Trigonal Zr2VMo3N6 from first principles

Zr2VMo3N6 was derived from Zr2TiMo3N6 (P312; itself made from MoN by substitution) by replacing Ti by V.

Structure relaxed by r2SCAN in our DFT code. Relaxed separately: the hybrid HSE06 (our DFT code) and PBEsol (our DFT code).

Computing times, on virtual CPUs of a shared AMD EPYC server
Method | k-points | One run
r2SCAN (our DFT code) | 8×8×6 | 57 s on 1 CPU
r2SCAN (VASP) | 8×8×6 | not given
PBEsol (our DFT code) | 8×8×6 | 38 s on 1 CPU
MGGAC (VASP) | 8×8×6 | not given
r2SCAN+SOC (our DFT code) | 8×8×6 | 3.4 min on 1 CPU
HSE06 (our DFT code) | 8×8×6 | 2 min on 8 CPUs
One run is the wall time to compute the 12-atom cell from scratch, at fixed geometry with those k-points, plus any analysis of its bands, orbitals and charges, which differs between methods.

A machine-learned potential finds that this structure, once disturbed, distorts and gains at least 9 meV per atom. HSE06 tends to make a metal's bands too wide and its moments too large, so a GGA is often nearer to measurement. The density of states is a broadened average over interpolated bands, and can be 20% or more from the value at the Fermi level itself.

The crystal is trigonal (P312). Its primitive cell in extended XYZ format, in Å:
12
Lattice="5.0485 0 0 -2.5242 4.3721 0 0 0 5.7043" pbc="T T T"
N 1.667 0.025 1.343
N 0.855 1.431 4.362
N 1.712 2.916 1.343
N 3.381 0.025 4.362
N 4.193 1.431 1.343
N 3.336 2.916 4.362
V 0 0 0
Zr 0 0 2.852
Zr 0 2.915 2.852
Mo 0 2.915 0
Mo 2.524 1.457 0
Mo 2.524 1.457 2.852

Property | r2SCAN | HSE06 | PBEsol
Formation energy (eV/atom) | −0.933 | −0.821 | −0.991
Volume per atom (Å³) | 10.49 | 10.27 | 10.27
Bulk modulus (GPa) | n/a | n/a | 321
Density of states within 0.4 eV of E_F (states/eV per atom) | 0.35 | 0.25 | 0.35
Shear modulus (GPa) | n/a | n/a | 203
Debye temperature from elasticity (K) | n/a | n/a | 757

It has no band gap in r2SCAN, and the states at the Fermi level are mainly Mo d and V d. It has none in HSE06 either. Local-orbital LDA in the program SIESTA disagrees on the formation energy, giving −1.451 eV/atom.

At 0 K, PBEsol finds no imaginary vibration at the zone centre, though HSE06 finds it unstable, with imaginary vibration at the zone centre (down to 83i cm⁻¹).